Relaxed structures: LaAuSi

One point defect at a time was put into LaAuSi: Au-on-Si antisite; La vacancy. The perfect cell has 24 atoms. Its lattice was held, and the atoms relaxed.

A neutral Au-on-Si antisite in LaAuSi (P63mc), 24-atom cell, relaxed in PBEsol:
{"group": "P3m1", "cell": {"a": 8.671, "c": 8.33}, "sites": [["Au", "1a", 0, 0, 0.2469], ["Au", "1a", 0, 0, 0.7557], ["Au", "1b", "1/3", "2/3", 0.2534], ["Au", "3d", 0.0013, 0.5006, 0.7552], ["Au", "3d", 0.3614, 0.1807, 0.2537], ["La", "1c", "2/3", "1/3", 0.5095], ["La", "1c", "2/3", "1/3", 0.9896], ["La", "3d", 0.1663, 0.3326, 0.0008], ["La", "3d", 0.1666, 0.3332, 0.4969], ["Si", "1b", "1/3", "2/3", 0.74], ["Si", "3d", 0.0072, 0.5036, 0.2386], ["Si", "3d", 0.3311, 0.1655, 0.7396]]}

A neutral La vacancy in LaAuSi (P63mc), 24-atom cell, relaxed in PBEsol:
{"group": "P3m1", "cell": {"a": 8.671, "c": 8.33}, "sites": [["Au", "1b", "1/3", "2/3", 0.7485], ["Au", "1c", "2/3", "1/3", 0.2475], ["Au", "3d", 0.1648, 0.3297, 0.2427], ["Au", "3d", 0.3296, 0.1648, 0.7538], ["La", "1a", 0, 0, 0.4978], ["La", "3d", 0.0002, 0.5001, 0.998], ["La", "3d", 0.5001, 0.0001, 0.4979], ["Si", "1b", "1/3", "2/3", 0.2439], ["Si", "1c", "2/3", "1/3", 0.7515], ["Si", "3d", 0.1664, 0.3328, 0.7408], ["Si", "3d", 0.3327, 0.1663, 0.2539]]}
